Relaxed structures: FePd

The amount of Ni in FePd was varied, by putting it in place of one Pd atom in cells of 32, 16 and 8 atoms. In each cell the atoms and the lattice relaxed.

Ni substituting for Pd in FePd (R-3m), 6.25% Ni, spin-polarized, relaxed in PBEsol (GPAW):
{"group": "R-3m", "cell": {"a": 10.663, "c": 12.873}, "sites": [["Fe", "3b", 0, 0, 0.5], ["Fe", "9d", 0, 0.5, 0.5], ["Fe", "18g", 0, 0.2515, 0.5], ["Fe", "18h", 0.0812, 0.1625, 0.1651], ["Ni", "3a", 0, 0, 0], ["Pd", "9e", 0, 0.5, 0], ["Pd", "18f", 0, 0.2465, 0], ["Pd", "18h", 0.0837, 0.1674, 0.6664]]}

Ni substituting for Pd in FePd (R-3m), 12.5% Ni, spin-polarized, relaxed in PBEsol (GPAW):
{"group": "R-3m", "cell": {"a": 5.303, "c": 25.684}, "sites": [["Fe", "6c", 0, 0, 0.2499], ["Fe", "18h", 0.0077, 0.5039, 0.2489], ["Ni", "3b", 0, 0, 0.5], ["Pd", "3a", 0, 0, 0], ["Pd", "9d", 0, 0.5, 0.5], ["Pd", "9e", 0, 0.5, 0]]}

Ni substituting for Pd in FePd (R-3m), 25% Ni, spin-polarized, relaxed in PBEsol (GPAW):
{"group": "R-3m", "cell": {"a": 5.252, "c": 12.818}, "sites": [["Fe", "3b", 0, 0, 0.5], ["Fe", "9d", 0, 0.5, 0.5], ["Ni", "3a", 0, 0, 0], ["Pd", "9e", 0, 0.5, 0]]}
